Ge4S7O (Cm)

Ge4S7O was modelled from TiS2 (P63mc) by replacing Ti by Ge, then replacing 12.5% of the S by O in an ordered pattern.

The DFT code relaxed the cell in r2SCAN+rVV10, with the DFT code's soft PAW datasets, plane waves to 500 eV, Gaussian smearing of 0.02 eV. That geometry also served for the hybrid HSE06. A copy was also relaxed with rVV10.

Computing times, on virtual CPUs of a shared AMD EPYC server
Method | k-points | One run
r2SCAN+rVV10 | 7×7×7 | 2.6 min on 2 CPUs
rVV10 | 7×7×7 | 3.2 min on 1 CPU
DD-RSH-CAM+SOC | 4×4×4 | 6.3 min on 8 CPUs
HSE06 | 5×5×5 | 1.8 min on 4 CPUs
One run is the wall time to compute the 12-atom cell from scratch, at fixed geometry with those k-points, plus any analysis of its bands, orbitals and charges, which differs between methods. One run of DD-RSH-CAM+SOC leaves out the run for its permittivity. Semilocal runs correct the energies, forces and stresses of HSE06 for a coarse k-mesh, and a single run's time leaves them out.

A machine-learned potential finds that this structure, once disturbed, distorts and gains at least 6 meV per atom. The formation energy's elemental references include the S8 molecule. The HSE06 k-mesh is coarse, which can put its gap about 0.05 eV off.

The crystal is monoclinic (Cm). Its primitive cell in extended XYZ format, in Å:
12
Lattice="-1.6843 -2.9174 0 -4.9889 2.8803 0.0096 3.3527 0.0092 -11.7738" pbc="T T T"
O -3.36 -0.005 -10.844
S 0.014 -0.008 -10.263
S -3.327 -0.024 -4.481
S 0 0 -4.494
S -0.003 -1.943 -7.276
S -1.673 0.966 -7.283
S -3.294 1.902 -1.251
S -1.677 -0.976 -1.311
Ge 0.096 -2.001 -11.645
Ge -1.685 0.973 -11.716
Ge -3.324 1.919 -5.871
Ge -1.673 -0.979 -5.894

At 0 K, r2SCAN+rVV10 finds it unstable, with imaginary vibration at the zone centre (down to 100i cm⁻¹).

Band gap (eV): r2SCAN+rVV10 gives 0.70, HSE06 gives 1.22, rVV10 gives 0.33
Formation energy (eV/atom): r2SCAN+rVV10 gives −0.451, rVV10 gives −0.387
Volume per atom (Å³): r2SCAN+rVV10 gives 19.03, rVV10 gives 19.57
Harmonic-mean electron mass (m_e): r2SCAN+rVV10 gives 0.407, HSE06 gives 0.397, rVV10 gives 0.407

In r2SCAN+rVV10 the gap is indirect; the valence edge is mainly S p; the conduction edge is mainly S p and Ge s.